Relaxed structures: MoAs2

In MoAs2, one Mo atom in 12 was replaced by Si or Ca. All runs used one cell of 36 atoms, in which the atoms and the lattice relaxed.

MoAs2 (C2/m), relaxed in HISS:
{"group": "C2/m", "cell": {"a": 8.967, "b": 3.264, "c": 7.701, "beta": 119.65}, "sites": [["As", "4i", 0.0959, 0, 0.8944], ["As", "4i", 0.143, 0.5, 0.5286], ["Mo", "4i", 0.1561, 0.5, 0.2039]]}

Si substituting for Mo in MoAs2 (C2/m), 1 in 12, relaxed in r2SCAN:
36
Lattice="0.7301 5.2387 6.5168 0.7301 -5.2387 6.5168 9.0928 0 -0.0296" pbc="T T T"
As 3.387 0.021 0.585
Si 0.924 0.021 1.312
As 1.394 -1.75 2.889
As 5.875 0.021 2.899
As 1.394 1.792 2.889
As 8.251 0.021 3.305
As 3.796 -1.749 3.407
As 3.796 1.791 3.407
Mo 9.156 -1.566 5.106
Mo 9.156 1.608 5.106
Mo 4.615 -3.325 5.237
Mo 4.561 0.021 5.151
Mo 4.615 3.367 5.237
As 1.979 -3.212 5.792
As 6.55 -1.639 5.786
As 1.999 0.021 5.765
As 6.55 1.681 5.786
As 1.979 3.254 5.792
As 8.548 -3.245 7.131
As 8.548 3.288 7.131
As 3.981 -1.631 7.209
As 8.491 0.021 7.174
As 3.981 1.673 7.209
Mo 5.929 -3.29 7.76
Mo 1.344 -1.539 7.846
Mo 5.922 0.021 7.831
Mo 1.344 1.581 7.846
Mo 5.929 3.332 7.76
As 6.74 -1.718 9.597
As 6.74 1.76 9.597
As 2.209 0.021 9.72
As 9.15 -1.656 10.09
As 4.635 0.021 10.12
As 9.15 1.698 10.09
Mo 10.051 0.021 12.034
As 7.287 0.021 12.471

Si substituting for Mo in MoAs2 (C2/m), 1 in 12, relaxed in PBEsol:
36
Lattice="0.7607 4.9967 6.6039 0.7607 -4.9967 6.6039 9.1148 0 0.0103" pbc="T T T"
As 3.333 0.02 0.679
Si 0.843 0.02 1.346
As 1.453 -1.692 3.027
As 1.453 1.732 3.027
As 5.95 0.02 3.094
As 8.34 0.02 3.435
As 3.845 -1.684 3.509
As 3.845 1.724 3.509
Mo 9.217 -1.608 5.241
Mo 9.217 1.649 5.241
Mo 4.68 -3.292 5.303
Mo 4.616 0.02 5.264
Mo 4.68 3.332 5.303
As 2.038 0.02 5.841
As 2.063 -3.17 5.858
As 6.598 -1.636 5.899
As 6.598 1.676 5.899
As 2.063 3.21 5.858
As 8.566 -3.189 7.313
As 4.016 -1.612 7.332
As 8.534 0.02 7.296
As 4.016 1.652 7.332
As 8.566 3.229 7.313
Mo 5.953 -3.243 7.92
Mo 1.383 -1.514 7.927
Mo 5.945 0.02 7.932
Mo 1.383 1.554 7.927
Mo 5.953 3.283 7.92
As 6.782 -1.635 9.721
As 6.782 1.675 9.721
As 2.237 0.02 9.779
As 4.652 0.02 10.149
As 9.201 -1.583 10.175
As 9.201 1.623 10.175
Mo 10.063 0.02 12.088
As 7.384 0.02 12.573

Si substituting for Mo in MoAs2 (C2/m), 1 in 12, relaxed in HSE06:
36
Lattice="0.7096 5.2317 6.4357 0.7096 -5.2317 6.4357 9.0094 0 -0.0484" pbc="T T T"
As 3.344 0.021 0.558
Si 0.892 0.021 1.274
As 1.365 -1.735 2.833
As 5.803 0.021 2.813
As 1.365 1.777 2.833
As 8.153 0.021 3.219
As 3.749 -1.745 3.342
As 3.749 1.787 3.342
Mo 9.053 -1.536 5.016
Mo 9.053 1.578 5.016
Mo 4.505 0.021 5.066
Mo 4.555 -3.296 5.182
Mo 4.555 3.338 5.182
As 1.93 -3.178 5.7
As 6.49 -1.596 5.684
As 1.964 0.021 5.665
As 6.49 1.638 5.684
As 1.93 3.221 5.7
As 8.465 -3.221 7.03
As 8.465 3.263 7.03
As 3.918 -1.596 7.126
As 8.408 0.021 7.11
As 3.918 1.638 7.126
Mo 5.871 -3.273 7.63
Mo 5.871 3.315 7.63
Mo 5.859 0.021 7.742
Mo 1.325 -1.531 7.76
Mo 1.325 1.573 7.76
As 6.668 -1.723 9.476
As 6.668 1.765 9.476
As 2.179 0.021 9.623
As 9.053 -1.657 9.981
As 4.582 0.021 10.024
As 9.053 1.699 9.981
Mo 9.931 0.021 11.896
As 7.207 0.021 12.303

Ca substituting for Mo in MoAs2 (C2/m), 1 in 12, relaxed in r2SCAN:
36
Lattice="0.7692 5.026 6.7929 0.7692 -5.026 6.7929 9.1696 0 0.0145" pbc="T T T"
As 3.438 0.02 0.708
Ca 0.737 0.02 1.34
As 6.026 0.02 3.215
As 1.487 -1.727 3.265
As 1.487 1.767 3.265
As 3.89 -1.685 3.625
As 3.89 1.726 3.625
As 8.413 0.02 3.689
Mo 4.739 -3.326 5.43
Mo 9.263 -1.656 5.445
Mo 4.66 0.02 5.427
Mo 9.263 1.696 5.445
Mo 4.739 3.366 5.43
As 2.055 -3.223 6.011
As 2.055 3.263 6.011
As 6.622 -1.651 6.107
As 2.027 0.02 6.07
As 6.622 1.692 6.107
As 8.605 -3.234 7.418
As 8.605 3.274 7.418
As 4.069 -1.651 7.516
As 8.648 0.02 7.534
As 4.069 1.691 7.516
Mo 6.02 -3.287 8.155
Mo 1.414 -1.599 8.164
Mo 5.985 0.02 8.176
Mo 1.414 1.639 8.164
Mo 6.02 3.327 8.155
As 6.822 -1.656 9.987
As 2.236 0.02 10.004
As 6.822 1.696 9.987
As 9.254 -1.653 10.419
As 4.675 0.02 10.433
As 9.254 1.694 10.419
Mo 10.008 0.02 12.239
As 7.414 0.02 12.887

Ca substituting for Mo in MoAs2 (C2/m), 1 in 12, relaxed in PBEsol:
36
Lattice="0.781 4.9462 6.7513 0.781 -4.9462 6.7513 9.1335 0 0.0344" pbc="T T T"
As 3.402 0.02 0.724
Ca 0.727 0.02 1.318
As 1.481 -1.689 3.242
As 6.012 0.02 3.205
As 1.481 1.729 3.242
As 3.885 -1.658 3.609
As 3.885 1.698 3.609
As 8.406 0.02 3.681
Mo 4.731 -3.277 5.413
Mo 9.242 -1.634 5.44
Mo 4.657 0.02 5.406
Mo 9.242 1.673 5.44
Mo 4.731 3.317 5.413
As 2.08 -3.18 5.958
As 2.051 0.02 6.021
As 2.08 3.219 5.958
As 6.622 -1.623 6.063
As 6.622 1.663 6.063
As 8.575 -3.191 7.416
As 8.575 3.231 7.416
As 4.054 -1.629 7.495
As 8.608 0.02 7.516
As 4.054 1.669 7.495
Mo 6.014 -3.239 8.114
Mo 1.42 -1.574 8.109
Mo 5.975 0.02 8.131
Mo 1.42 1.614 8.109
Mo 6.014 3.279 8.114
As 6.816 -1.628 9.936
As 2.248 0.02 9.945
As 6.816 1.668 9.936
As 9.24 -1.627 10.376
As 4.679 0.02 10.375
As 9.24 1.667 10.376
Mo 10.004 0.02 12.189
As 7.43 0.02 12.812

Ca substituting for Mo in MoAs2 (C2/m), 1 in 12, relaxed in HSE06:
36
Lattice="0.7481 4.9521 6.7601 0.7481 -4.9521 6.7601 9.1177 0 -0.0082" pbc="T T T"
As 3.417 0.02 0.7
Ca 0.739 0.02 1.327
As 5.99 0.02 3.201
As 1.478 -1.689 3.262
As 1.478 1.729 3.262
As 3.859 -1.66 3.591
As 8.357 0.02 3.626
As 3.859 1.7 3.591
Mo 4.699 -3.292 5.383
Mo 9.19 -1.633 5.389
Mo 4.619 0.02 5.392
Mo 9.19 1.673 5.389
Mo 4.699 3.332 5.383
As 2.032 -3.169 5.964
As 6.565 -1.627 6.045
As 1.998 0.02 6.036
As 6.565 1.667 6.045
As 2.032 3.208 5.964
As 8.53 -3.182 7.362
As 8.53 3.222 7.362
As 4.029 -1.623 7.497
As 8.577 0.02 7.486
As 4.029 1.663 7.497
Mo 5.973 -3.245 8.115
Mo 1.389 -1.587 8.127
Mo 5.93 0.02 8.143
Mo 1.389 1.627 8.127
Mo 5.973 3.284 8.115
As 6.769 -1.627 9.938
As 6.769 1.667 9.938
As 2.195 0.02 9.966
As 9.169 -1.631 10.338
As 9.169 1.671 10.338
As 4.607 0.02 10.359
Mo 9.915 0.02 12.171
As 7.339 0.02 12.792

Ca substituting for Mo in MoAs2 (C2/m), 1 in 12, relaxed in HISS:
36
Lattice="0.7363 4.9349 6.7336 0.7363 -4.9349 6.7336 9.0711 0 -0.0188" pbc="T T T"
As 3.409 0.02 0.686
Ca 0.741 0.02 1.326
As 5.956 0.02 3.184
As 1.474 -1.685 3.254
As 1.474 1.725 3.254
As 3.831 -1.655 3.566
As 8.298 0.02 3.596
As 3.831 1.695 3.566
Mo 4.666 -3.279 5.352
Mo 9.132 -1.627 5.351
Mo 4.586 0.02 5.365
Mo 9.132 1.667 5.351
Mo 4.666 3.319 5.352
As 2.007 -3.152 5.943
As 2.007 3.192 5.943
As 6.518 -1.62 6.018
As 1.97 0.02 6.015
As 6.518 1.66 6.018
As 8.481 -3.168 7.314
As 8.481 3.208 7.314
As 8.534 0.02 7.44
As 4.009 -1.609 7.465
As 4.009 1.649 7.465
Mo 5.935 -3.23 8.081
Mo 1.377 -1.584 8.096
Mo 5.894 0.02 8.116
Mo 1.377 1.624 8.096
Mo 5.935 3.27 8.081
As 6.73 -1.621 9.9
As 2.175 0.02 9.932
As 6.73 1.66 9.9
As 9.108 -1.625 10.282
As 4.566 0.02 10.314
As 9.108 1.664 10.282
Mo 9.849 0.02 12.117
As 7.275 0.02 12.735
